Relaxed structures: NbTiMoN3

Biaxial strain was applied to NbTiMoN3 in the (001) plane. Positive strain is tensile. Indices refer to the conventional cell of the ordered crystal (Amm2). The atoms and the rest of the lattice relaxed, so that the only stress is the imposed one.

NbTiMoN3 (Amm2), relaxed in r2SCAN (VASP):
{"group": "Amm2", "cell": {"a": 2.806, "b": 2.91, "c": 14.982}, "sites": [["Mo", "2b", 0.5, 0, 0.3338], ["N", "2a", 0, 0, 0.2232], ["N", "2a", 0, 0, 0.5539], ["N", "2a", 0, 0, 0.8902], ["Nb", "2b", 0.5, 0, 0.6656], ["Ti", "2b", 0.5, 0, 0]]}

NbTiMoN3 (Amm2), relaxed in PBEsol (Quantum ESPRESSO):
{"group": "Amm2", "cell": {"a": 2.784, "b": 2.888, "c": 14.871}, "sites": [["Mo", "2b", 0.5, 0, 0.3338], ["N", "2a", 0, 0, 0.2235], ["N", "2a", 0, 0, 0.5537], ["N", "2a", 0, 0, 0.8901], ["Nb", "2b", 0.5, 0, 0.6657], ["Ti", "2b", 0.5, 0, 0.9999]]}

NbTiMoN3 (Amm2), relaxed in LDA (VASP):
{"group": "Amm2", "cell": {"a": 2.77, "b": 2.875, "c": 14.797}, "sites": [["Mo", "2b", 0.5, 0, 0.3339], ["N", "2a", 0, 0, 0.2234], ["N", "2a", 0, 0, 0.5536], ["N", "2a", 0, 0, 0.8903], ["Nb", "2b", 0.5, 0, 0.6656], ["Ti", "2b", 0.5, 0, 0.9999]]}

NbTiMoN3 (Amm2), relaxed in optB88-vdW (CP2K):
{"group": "Amm2", "cell": {"a": 2.815, "b": 2.92, "c": 15.032}, "sites": [["Mo", "2b", 0.5, 0, 0.3339], ["N", "2a", 0, 0, 0.2232], ["N", "2a", 0, 0, 0.5537], ["N", "2a", 0, 0, 0.8905], ["Nb", "2b", 0.5, 0, 0.6656], ["Ti", "2b", 0.5, 0, 0.9999]]}

NbTiMoN3 (Amm2), -1.6% biaxial strain in the (001) plane, relaxed in r2SCAN (VASP):
{"group": "Amm2", "cell": {"a": 2.761, "b": 2.863, "c": 15.108}, "sites": [["Mo", "2b", 0.5, 0, 0.3338], ["N", "2a", 0, 0, 0.2236], ["N", "2a", 0, 0, 0.5537], ["N", "2a", 0, 0, 0.8906], ["Nb", "2b", 0.5, 0, 0.6653], ["Ti", "2b", 0.5, 0, 0.9998]]}

NbTiMoN3 (Amm2), -1.6% biaxial strain in the (001) plane, relaxed in PBEsol (Quantum ESPRESSO):
{"group": "Amm2", "cell": {"a": 2.739, "b": 2.842, "c": 15.006}, "sites": [["Mo", "2b", 0.5, 0, 0.3337], ["N", "2a", 0, 0, 0.224], ["N", "2a", 0, 0, 0.5535], ["N", "2a", 0, 0, 0.8905], ["Nb", "2b", 0.5, 0, 0.6654], ["Ti", "2b", 0.5, 0, 0.9996]]}

NbTiMoN3 (Amm2), -1.6% biaxial strain in the (001) plane, relaxed in LDA (VASP):
{"group": "Amm2", "cell": {"a": 2.726, "b": 2.829, "c": 14.94}, "sites": [["Mo", "2b", 0.5, 0, 0.3338], ["N", "2a", 0, 0, 0.2239], ["N", "2a", 0, 0, 0.5534], ["N", "2a", 0, 0, 0.8907], ["Nb", "2b", 0.5, 0, 0.6652], ["Ti", "2b", 0.5, 0, 0.9996]]}

NbTiMoN3 (Amm2), -1.6% biaxial strain in the (001) plane, relaxed in optB88-vdW (CP2K):
{"group": "Amm2", "cell": {"a": 2.77, "b": 2.873, "c": 15.166}, "sites": [["Mo", "2b", 0.5, 0, 0.3338], ["N", "2a", 0, 0, 0.2236], ["N", "2a", 0, 0, 0.5535], ["N", "2a", 0, 0, 0.8908], ["Nb", "2b", 0.5, 0, 0.6652], ["Ti", "2b", 0.5, 0, 0.9997]]}

NbTiMoN3 (Amm2), -0.8% biaxial strain in the (001) plane, relaxed in r2SCAN (VASP):
{"group": "Amm2", "cell": {"a": 2.784, "b": 2.886, "c": 15.042}, "sites": [["Mo", "2b", 0.5, 0, 0.3338], ["N", "2a", 0, 0, 0.2234], ["N", "2a", 0, 0, 0.5538], ["N", "2a", 0, 0, 0.8904], ["Nb", "2b", 0.5, 0, 0.6655], ["Ti", "2b", 0.5, 0, 0.9999]]}

NbTiMoN3 (Amm2), -0.8% biaxial strain in the (001) plane, relaxed in PBEsol (Quantum ESPRESSO):
{"group": "Amm2", "cell": {"a": 2.762, "b": 2.865, "c": 14.934}, "sites": [["Mo", "2b", 0.5, 0, 0.3337], ["N", "2a", 0, 0, 0.2237], ["N", "2a", 0, 0, 0.5536], ["N", "2a", 0, 0, 0.8903], ["Nb", "2b", 0.5, 0, 0.6655], ["Ti", "2b", 0.5, 0, 0.9998]]}

NbTiMoN3 (Amm2), -0.8% biaxial strain in the (001) plane, relaxed in LDA (VASP):
{"group": "Amm2", "cell": {"a": 2.748, "b": 2.852, "c": 14.865}, "sites": [["Mo", "2b", 0.5, 0, 0.3339], ["N", "2a", 0, 0, 0.2237], ["N", "2a", 0, 0, 0.5535], ["N", "2a", 0, 0, 0.8905], ["Nb", "2b", 0.5, 0, 0.6654], ["Ti", "2b", 0.5, 0, 0.9998]]}

NbTiMoN3 (Amm2), -0.8% biaxial strain in the (001) plane, relaxed in optB88-vdW (CP2K):
{"group": "Amm2", "cell": {"a": 2.793, "b": 2.896, "c": 15.096}, "sites": [["Mo", "2b", 0.5, 0, 0.3339], ["N", "2a", 0, 0, 0.2234], ["N", "2a", 0, 0, 0.5535], ["N", "2a", 0, 0, 0.8907], ["Nb", "2b", 0.5, 0, 0.6654], ["Ti", "2b", 0.5, 0, 0.9999]]}

NbTiMoN3 (Amm2), +0.8% biaxial strain in the (001) plane, relaxed in r2SCAN (VASP):
{"group": "Amm2", "cell": {"a": 2.828, "b": 2.933, "c": 14.925}, "sites": [["Mo", "2b", 0.5, 0, 0.3338], ["N", "2a", 0, 0, 0.2231], ["N", "2a", 0, 0, 0.554], ["N", "2a", 0, 0, 0.8901], ["Nb", "2b", 0.5, 0, 0.6657], ["Ti", "2b", 0.5, 0, 0]]}

NbTiMoN3 (Amm2), +0.8% biaxial strain in the (001) plane, relaxed in PBEsol (Quantum ESPRESSO):
{"group": "Amm2", "cell": {"a": 2.806, "b": 2.911, "c": 14.811}, "sites": [["Mo", "2b", 0.5, 0, 0.3338], ["N", "2a", 0, 0, 0.2234], ["N", "2a", 0, 0, 0.5538], ["N", "2a", 0, 0, 0.89], ["Nb", "2b", 0.5, 0, 0.6658], ["Ti", "2b", 0.5, 0, 0.9999]]}

NbTiMoN3 (Amm2), +0.8% biaxial strain in the (001) plane, relaxed in LDA (VASP):
{"group": "Amm2", "cell": {"a": 2.792, "b": 2.898, "c": 14.736}, "sites": [["Mo", "2b", 0.5, 0, 0.3339], ["N", "2a", 0, 0, 0.2233], ["N", "2a", 0, 0, 0.5537], ["N", "2a", 0, 0, 0.8901], ["Nb", "2b", 0.5, 0, 0.6657], ["Ti", "2b", 0.5, 0, 0.9999]]}

NbTiMoN3 (Amm2), +0.8% biaxial strain in the (001) plane, relaxed in optB88-vdW (CP2K):
{"group": "Amm2", "cell": {"a": 2.838, "b": 2.943, "c": 14.973}, "sites": [["Mo", "2b", 0.5, 0, 0.3339], ["N", "2a", 0, 0, 0.223], ["N", "2a", 0, 0, 0.5538], ["N", "2a", 0, 0, 0.8903], ["Nb", "2b", 0.5, 0, 0.6657], ["Ti", "2b", 0.5, 0, 0]]}

NbTiMoN3 (Amm2), +1.6% biaxial strain in the (001) plane, relaxed in r2SCAN (VASP):
{"group": "Amm2", "cell": {"a": 2.851, "b": 2.956, "c": 14.871}, "sites": [["Mo", "2b", 0.5, 0, 0.3337], ["N", "2a", 0, 0, 0.223], ["N", "2a", 0, 0, 0.5542], ["N", "2a", 0, 0, 0.89], ["Nb", "2b", 0.5, 0, 0.6658], ["Ti", "2b", 0.5, 0, 0.9999]]}

NbTiMoN3 (Amm2), +1.6% biaxial strain in the (001) plane, relaxed in PBEsol (Quantum ESPRESSO):
{"group": "Amm2", "cell": {"a": 2.828, "b": 2.934, "c": 14.754}, "sites": [["Mo", "2b", 0.5, 0, 0.3338], ["N", "2a", 0, 0, 0.2232], ["N", "2a", 0, 0, 0.5539], ["N", "2a", 0, 0, 0.8899], ["Nb", "2b", 0.5, 0, 0.666], ["Ti", "2b", 0.5, 0, 0.9999]]}

NbTiMoN3 (Amm2), +1.6% biaxial strain in the (001) plane, relaxed in LDA (VASP):
{"group": "Amm2", "cell": {"a": 2.814, "b": 2.921, "c": 14.679}, "sites": [["Mo", "2b", 0.5, 0, 0.3339], ["N", "2a", 0, 0, 0.2231], ["N", "2a", 0, 0, 0.5538], ["N", "2a", 0, 0, 0.89], ["Nb", "2b", 0.5, 0, 0.6659], ["Ti", "2b", 0.5, 0, 0.9999]]}

NbTiMoN3 (Amm2), +1.6% biaxial strain in the (001) plane, relaxed in optB88-vdW (CP2K):
{"group": "Amm2", "cell": {"a": 2.86, "b": 2.966, "c": 14.917}, "sites": [["Mo", "2b", 0.5, 0, 0.3339], ["N", "2a", 0, 0, 0.2229], ["N", "2a", 0, 0, 0.5539], ["N", "2a", 0, 0, 0.8902], ["Nb", "2b", 0.5, 0, 0.6658], ["Ti", "2b", 0.5, 0, 0.9999]]}

NbTiMoN3 (Amm2), +1.6% biaxial strain in the (001) plane, other dimensions held, relaxed in r2SCAN (VASP):
{"group": "Amm2", "cell": {"a": 2.851, "b": 2.956, "c": 14.982}, "sites": [["Mo", "2b", 0.5, 0, 0.3336], ["N", "2a", 0, 0, 0.2231], ["N", "2a", 0, 0, 0.5543], ["N", "2a", 0, 0, 0.8899], ["Nb", "2b", 0.5, 0, 0.6658], ["Ti", "2b", 0.5, 0, 0.9999]]}

NbTiMoN3 (Amm2), +1.6% biaxial strain in the (001) plane, other dimensions held, relaxed in PBEsol (Quantum ESPRESSO):
{"group": "Amm2", "cell": {"a": 2.828, "b": 2.934, "c": 14.87}, "sites": [["Mo", "2b", 0.5, 0, 0.3336], ["N", "2a", 0, 0, 0.2233], ["N", "2a", 0, 0, 0.5541], ["N", "2a", 0, 0, 0.8898], ["Nb", "2b", 0.5, 0, 0.6659], ["Ti", "2b", 0.5, 0, 0.9999]]}

NbTiMoN3 (Amm2), +1.6% biaxial strain in the (001) plane, other dimensions held, relaxed in LDA (VASP):
{"group": "Amm2", "cell": {"a": 2.814, "b": 2.921, "c": 14.797}, "sites": [["Mo", "2b", 0.5, 0, 0.3338], ["N", "2a", 0, 0, 0.2232], ["N", "2a", 0, 0, 0.554], ["N", "2a", 0, 0, 0.89], ["Nb", "2b", 0.5, 0, 0.6658], ["Ti", "2b", 0.5, 0, 0.9999]]}

NbTiMoN3 (Amm2), +1.6% biaxial strain in the (001) plane, other dimensions held, relaxed in optB88-vdW (CP2K):
{"group": "Amm2", "cell": {"a": 2.86, "b": 2.966, "c": 15.032}, "sites": [["Mo", "2b", 0.5, 0, 0.3338], ["N", "2a", 0, 0, 0.223], ["N", "2a", 0, 0, 0.5541], ["N", "2a", 0, 0, 0.8902], ["Nb", "2b", 0.5, 0, 0.6658], ["Ti", "2b", 0.5, 0, 0.9999]]}
